Relaxed structures: MgCdHg3S5

Films of MgCdHg3S5 with (11-20) faces were cut to different thicknesses. Each has the bulk's composition, and bare surfaces. Indices refer to the conventional cell of the ordered crystal (R3m). The in-plane lattice was held at the bulk's, and all atoms relaxed.

MgCdHg3S5 (R3m), relaxed in HSE06:
{"group": "R3m", "cell": {"a": 4.153, "c": 50.615}, "sites": [["Cd", "3a", 0, 0, 0.7992], ["Hg", "3a", 0, 0, 0.2004], ["Hg", "3a", 0, 0, 0.3987], ["Hg", "3a", 0, 0, 0.602], ["Mg", "3a", 0, 0, 0.9995], ["S", "3a", 0, 0, 0.0479], ["S", "3a", 0, 0, 0.2509], ["S", "3a", 0, 0, 0.4492], ["S", "3a", 0, 0, 0.6526], ["S", "3a", 0, 0, 0.8496]]}

MgCdHg3S5 (R3m), relaxed in r2SCAN+D3(BJ):
{"group": "R3m", "cell": {"a": 4.132, "c": 50.363}, "sites": [["Cd", "3a", 0, 0, 0.2009], ["Hg", "3a", 0, 0, 0.3979], ["Hg", "3a", 0, 0, 0.6013], ["Hg", "3a", 0, 0, 0.7997], ["Mg", "3a", 0, 0, 0.0006], ["S", "3a", 0, 0, 0.1506], ["S", "3a", 0, 0, 0.3471], ["S", "3a", 0, 0, 0.5507], ["S", "3a", 0, 0, 0.7491], ["S", "3a", 0, 0, 0.9522]]}

The (11-20) surface of MgCdHg3S5 (R3m), 6.2 Å film, relaxed in HSE06:
30
Lattice="17.0406 0.0071 0 -1.015 7.1207 0 0 0 17.1263" pbc="T T F"
S 3.968 1.74 6.331
S 14.176 3.228 6.336
S 7.093 4.613 6.334
S 11.018 0.311 6.364
S -0.091 5.939 6.51
Hg 13.318 0.984 6.811
Hg 6.299 2.344 6.822
Mg 16.459 3.648 6.864
Cd 9.467 5.077 6.857
Hg 2.245 6.568 6.885
S 7.581 0.983 8.563
Cd 10.117 1.286 8.563
S 0.518 2.322 8.563
Hg 3.124 2.708 8.563
S 10.744 3.777 8.563
Hg 13.378 4.204 8.563
S 3.625 5.228 8.563
Hg 6.225 5.544 8.563
S 13.63 6.748 8.563
Mg -0.974 6.988 8.563
Hg 2.245 6.568 10.241
Hg 13.318 0.984 10.316
Hg 6.299 2.344 10.304
Mg 16.459 3.648 10.262
Cd 9.467 5.077 10.269
S -0.091 5.939 10.616
S 11.018 0.311 10.763
S 3.968 1.74 10.795
S 14.176 3.228 10.79
S 7.093 4.613 10.792

The (11-20) surface of MgCdHg3S5 (R3m), 6.2 Å film, relaxed in PBEsol:
30
Lattice="16.8813 0 0 -1.0084 7.0749 0 0 0 17.1263" pbc="T T F"
S 3.923 1.727 6.327
S 14.008 3.207 6.316
S 7.025 4.591 6.324
S 10.892 0.313 6.364
S -0.101 5.925 6.487
Hg 13.184 0.967 6.86
Hg 6.234 2.339 6.865
Mg 16.292 3.629 6.875
Cd 9.368 5.056 6.916
Hg 2.227 6.519 6.937
S 7.518 0.965 8.563
Cd 10.034 1.266 8.563
S 0.523 2.311 8.563
Hg 3.114 2.66 8.563
S 10.661 3.736 8.563
Hg 13.289 4.131 8.563
S 3.618 5.172 8.563
Hg 6.207 5.487 8.563
S 13.497 6.679 8.563
Mg -0.948 6.94 8.563
Cd 9.368 5.056 10.21
Hg 2.227 6.519 10.189
Hg 13.184 0.967 10.266
Hg 6.234 2.339 10.261
Mg 16.292 3.629 10.251
S -0.101 5.925 10.64
S 10.892 0.313 10.762
S 3.923 1.727 10.799
S 14.008 3.207 10.81
S 7.025 4.591 10.802

The (11-20) surface of MgCdHg3S5 (R3m), 6.2 Å film, relaxed in r2SCAN:
30
Lattice="17.0467 0.0076 0 -1.0151 7.1217 0 0 0 17.1263" pbc="T T F"
S 3.954 1.742 6.309
S 14.182 3.233 6.312
S 7.108 4.621 6.311
S 10.999 0.307 6.357
S -0.101 5.945 6.511
Hg 13.295 0.999 6.825
Hg 6.282 2.361 6.831
Mg 16.468 3.65 6.86
Cd 9.478 5.071 6.884
Hg 2.243 6.564 6.913
S 7.578 0.987 8.563
Cd 10.113 1.278 8.563
S 0.517 2.325 8.563
Hg 3.149 2.689 8.563
S 10.771 3.76 8.563
Hg 13.432 4.191 8.563
S 3.657 5.22 8.563
Hg 6.278 5.53 8.563
S 13.631 6.751 8.563
Mg -0.98 6.998 8.563
Cd 9.478 5.071 10.242
Hg 2.243 6.564 10.214
Hg 13.295 0.999 10.302
Hg 6.282 2.361 10.296
Mg 16.468 3.65 10.266
S -0.101 5.945 10.615
S 10.999 0.307 10.769
S 3.954 1.742 10.817
S 14.182 3.233 10.814
S 7.108 4.621 10.816

The (11-20) surface of MgCdHg3S5 (R3m), 8.3 Å film, relaxed in HSE06:
40
Lattice="17.0406 0.0071 0 -1.015 7.1207 0 0 0 19.1895" pbc="T T F"
S 7.074 4.514 6.229
S 11.094 0.325 6.321
S 4.06 1.703 6.292
S 14.164 3.135 6.256
S -0.096 5.981 6.508
Cd 9.355 5.169 6.944
Hg 13.395 0.895 7.013
Hg 6.37 2.275 7.049
Mg 16.345 3.738 7.017
Hg 2.22 6.61 7.032
Hg 6.012 5.685 8.139
Hg 2.998 2.863 8.223
Hg 13.127 4.3 8.19
Cd 10.119 1.363 8.392
Mg -0.961 7.072 8.485
S 0.481 2.4 8.641
S 10.632 3.855 8.623
S 7.62 0.956 8.717
S 3.557 5.278 8.68
S 13.663 6.719 8.705
S 4.065 1.718 10.509
S 14.171 3.158 10.485
S 7.113 4.517 10.472
S -0.027 5.96 10.548
S 11.139 0.294 10.567
Mg -0.454 3.511 10.704
Cd 9.612 4.923 10.797
Hg 13.634 0.739 11
Hg 2.49 6.423 10.967
Hg 6.519 2.125 11.05
Hg 5.863 5.835 12.14
Mg 16.853 0.177 12.173
Cd 9.863 1.609 12.246
Hg 2.727 3.05 12.157
Hg 12.887 4.456 12.176
S 0.412 2.421 12.681
S 10.587 3.885 12.868
S 3.553 5.263 12.897
S 13.656 6.695 12.933
S 7.581 0.953 12.961

The (11-20) surface of MgCdHg3S5 (R3m), 8.3 Å film, relaxed in PBEsol:
40
Lattice="16.8813 0 0 -1.0084 7.0749 0 0 0 19.1895" pbc="T T F"
S 14.005 3.102 6.246
S 7.007 4.484 6.239
S 10.971 0.319 6.334
S 4.019 1.68 6.304
S -0.104 5.962 6.477
Cd 9.25 5.148 7.019
Hg 13.252 0.889 7.069
Hg 6.298 2.27 7.096
Mg 16.173 3.725 7.055
Hg 2.193 6.557 7.089
Hg 13.018 4.25 8.202
Hg 5.988 5.64 8.172
Hg 2.988 2.819 8.255
Cd 10.032 1.349 8.4
Mg -0.944 7.034 8.471
S 10.536 3.818 8.649
S 0.483 2.391 8.667
S 3.538 5.233 8.706
S 13.527 6.662 8.735
S 7.555 0.954 8.751
S 7.051 4.492 10.438
S 11.04 0.281 10.541
S 4.042 1.695 10.483
S 14.031 3.124 10.454
S -0.021 5.928 10.523
Mg -0.439 3.496 10.719
Cd 9.528 4.887 10.789
Hg 2.484 6.356 10.935
Hg 13.522 0.712 10.987
Hg 6.492 2.103 11.018
Mg 16.677 0.188 12.134
Hg 2.697 3.019 12.1
Hg 12.748 4.427 12.12
Hg 5.793 5.807 12.094
Cd 9.754 1.611 12.17
S 0.4 2.425 12.713
S 10.467 3.857 12.856
S 3.515 5.218 12.885
S 13.501 6.64 12.943
S 7.511 0.946 12.951

The (11-20) surface of MgCdHg3S5 (R3m), 8.3 Å film, relaxed in r2SCAN:
40
Lattice="17.0467 0.0076 0 -1.0151 7.1217 0 0 0 19.1895" pbc="T T F"
S 14.165 3.108 6.222
S 7.078 4.488 6.198
S 11.088 0.33 6.319
S 4.082 1.685 6.275
S -0.104 5.988 6.517
Mg 16.335 3.74 7.012
Cd 9.333 5.186 6.977
Hg 13.386 0.882 7.073
Hg 6.382 2.263 7.111
Hg 2.214 6.612 7.087
Hg 13.132 4.322 8.12
Hg 6.009 5.695 8.078
Hg 3.002 2.897 8.157
Cd 10.129 1.371 8.394
Mg -0.957 7.082 8.496
S 0.483 2.409 8.632
S 10.641 3.862 8.627
S 3.574 5.281 8.721
S 13.675 6.712 8.749
S 7.639 0.936 8.765
S 14.183 3.151 10.44
S 7.132 4.497 10.424
S 4.082 1.72 10.469
S 11.148 0.301 10.563
S -0.025 5.97 10.557
Mg -0.449 3.521 10.693
Cd 9.621 4.932 10.795
Hg 2.494 6.458 11.033
Hg 13.64 0.761 11.069
Hg 6.517 2.134 11.112
Hg 2.721 3.051 12.103
Hg 12.878 4.443 12.117
Hg 5.875 5.824 12.079
Mg 16.843 0.179 12.178
Cd 9.84 1.625 12.213
S 0.403 2.427 12.672
S 10.58 3.891 12.87
S 3.575 5.246 12.915
S 7.585 0.927 12.991
S 13.658 6.669 12.967

The (11-20) surface of MgCdHg3S5 (R3m), 8.3 Å film, relaxed in r2SCAN+D3(BJ):
40
Lattice="16.956 0.0073 0 -1.0098 7.0847 0 0 0 19.1895" pbc="T T F"
S 14.088 3.085 6.209
S 7.033 4.464 6.191
S 11.024 0.34 6.316
S 4.063 1.676 6.269
S -0.112 5.968 6.515
Mg 16.247 3.722 7.013
Cd 9.278 5.164 6.981
Hg 13.318 0.867 7.092
Hg 6.354 2.246 7.127
Hg 2.203 6.574 7.103
Hg 13.068 4.294 8.107
Hg 5.98 5.66 8.079
Hg 2.987 2.878 8.153
Cd 10.079 1.368 8.397
Mg -0.952 7.048 8.499
S 0.478 2.401 8.638
S 10.585 3.85 8.631
S 3.555 5.253 8.738
S 7.6 0.929 8.786
S 13.601 6.671 8.77
S 14.106 3.129 10.419
S 7.096 4.471 10.404
S 4.06 1.711 10.451
S 11.09 0.307 10.559
S -0.027 5.943 10.552
Mg -0.447 3.506 10.69
Cd 9.574 4.911 10.792
Hg 2.482 6.42 11.036
Hg 13.573 0.752 11.083
Hg 6.485 2.118 11.11
Hg 2.708 3.032 12.087
Hg 12.813 4.41 12.097
Hg 5.85 5.788 12.062
Mg 16.752 0.18 12.177
Cd 9.783 1.622 12.208
S 0.393 2.425 12.674
S 10.519 3.883 12.873
S 3.558 5.219 12.92
S 7.538 0.922 12.999
S 13.584 6.627 12.98
